Computed properties of V2Ir3Si (P4/mmm)

This crystal was derived from V2Ir3Al (P4/mmm) by replacing Al by Si.

We optimised the atoms and lattice with plane-wave r2SCAN in our DFT code, keeping the symmetry. For comparison we relaxed it with PBEsol (our DFT code).

Computing times, on virtual CPUs of a shared AMD EPYC server
Method | k-points | One run
r2SCAN (our DFT code) | 13×13×4 | 30 s on 1 CPU
PBEsol (our DFT code) | 13×13×4 | 31 s on 1 CPU
LAK (VASP) | 13×13×4 | not given
TM (VASP) | 13×13×4 | not given
HSE06 (our DFT code) | 11×11×3 | 50 s on 4 CPUs
One run is the wall time to compute the 6-atom cell from scratch, at fixed geometry with those k-points, plus any analysis of its bands, orbitals and charges, which differs between methods.

The plasma energy is the unscreened one, from the bands' slopes on the Fermi surface, which was sampled on a fine grid of its own, and not on the k-mesh. It is not the plasmon's energy, which is shifted by transitions between bands. Among metals that have been measured, Drude fits to optical data mostly come within 10% of such values for simple and noble metals. They are up to about 40% lower for transition metals and their compounds, and lower still for strongly correlated ones. The mean over directions is a root mean square. Spin-orbit coupling can matter with Ir: in tests on metals with 5d elements, it lowered the plasma energy by 5% typically and 17% at most. The product ρλ of resistivity and mean free path follows from the Fermi surface alone, which was sampled on a fine grid of its own, and not on the k-mesh. It assumes one mean free path λ for all electrons, and gives neither ρ nor λ by itself. The smaller it is, the less resistivity a thin film's or wire's surfaces add. As a guide to real films it is rough: among metals that have been measured, fits to resistivity against thickness match it for some, and are larger for most, at times tenfold. The mean over directions is a harmonic one, and can be far from the value in any one direction: here the values in the basal plane and along c differ by a factor of up to 1.9. Spin-orbit coupling can matter with Ir: in tests on W and Pt, it raised ρλ by 10 to 25%.

Property | r2SCAN | PBEsol
Formation energy (eV/atom) | −0.586 | −0.556
Volume per atom (Å³) | 13.41 | 13.26
Drude plasma energy (mean over directions), in eV | 5.17 | 5.14
Resistivity times mean free path, ρλ (mean over directions), in 10⁻¹⁶ Ω m² | 9.89 | 9.41

It has no band gap in r2SCAN, and the states at the Fermi level are mainly V d and Ir d. It has none in HSE06 either.

At 0 K, the machine-learned potential SevenNet-l3i5 finds no imaginary vibration in a supercell of 24 atoms.

The crystal is tetragonal (P4/mmm). Its primitive cell in fractional coordinates:
a, b, c = 2.773, 2.773, 10.469 Å; α, β, γ = 90°, 90°, 90°
Si 0 0 0.5
V 0 0 0.1712
V 0 0 0.8288
Ir 0.5 0.5 0
Ir 0.5 0.5 0.3555
Ir 0.5 0.5 0.6445